Tetragonal Sr3Ru2O5Br2 from first principles

Sr3Ru2O5Br2 was derived from Sr3Fe2O5Br2 (I4/mmm) by replacing Fe by Ru.

Method
The geometry is from PBEsol (Quantum ESPRESSO, 100 Ry cutoff) under symmetry constraints. Single-point runs followed with r2SCAN (VASP). Values from the machine-learned potential MACE-MPA-0 follow a separate relaxation.

Computing times, on virtual CPUs of a shared server
Method | k-points | One run
PBEsol (Quantum ESPRESSO) | 8×8×8 | 5.6 min on 16 CPUs
r2SCAN (VASP) | 8×8×8 | not given
MACE-MPA-0 | n/a | under 1 s on 1 CPU
One run is the wall time to compute the 12-atom cell from scratch, at fixed geometry with those k-points, plus any analysis of its bands, orbitals and charges, which differs between methods.

A machine-learned potential finds that this structure, once disturbed, distorts and gains at least 17 meV per atom. The density of states is a broadened average over interpolated bands, and can be 20% or more from the value at the Fermi level itself. The formation energy's elemental references include the Br2 molecule.

Properties
Formation energy (eV/atom): PBEsol gives −1.838
Volume per atom (Å³): PBEsol gives 16.72, MACE-MPA-0 gives 17.68
Bulk modulus (GPa): MACE-MPA-0 gives 64
Density of states within 0.4 eV of E_F (states/eV per atom): PBEsol gives 0.62, r2SCAN gives 0.56

It has no band gap in PBEsol, and the states at the Fermi level are mainly Ru d and O p.

Stability
At 0 K, MACE-MPA-0 finds it unstable, with imaginary vibration at the zone centre (down to 169i cm⁻¹).

Structure
The crystal is tetragonal (I4/mmm). Its primitive cell in extended XYZ format, in Å:
12
Lattice="0 -3.9597 0 -3.9597 0 0 1.9798 -1.9798 -12.8001" pbc="T T T"
O -1.98 -3.96 -10.619
O 0 -1.98 -2.181
O -1.98 -3.96 -2.181
O -1.98 -1.98 0
O 0 -1.98 -10.619
Ru -1.98 -1.98 -1.972
Ru 0 -3.96 -10.829
Br -1.98 -1.98 -5.112
Br 0 -3.96 -7.689
Sr 0 -3.96 -3.733
Sr -1.98 -1.98 -9.067
Sr 0 0 0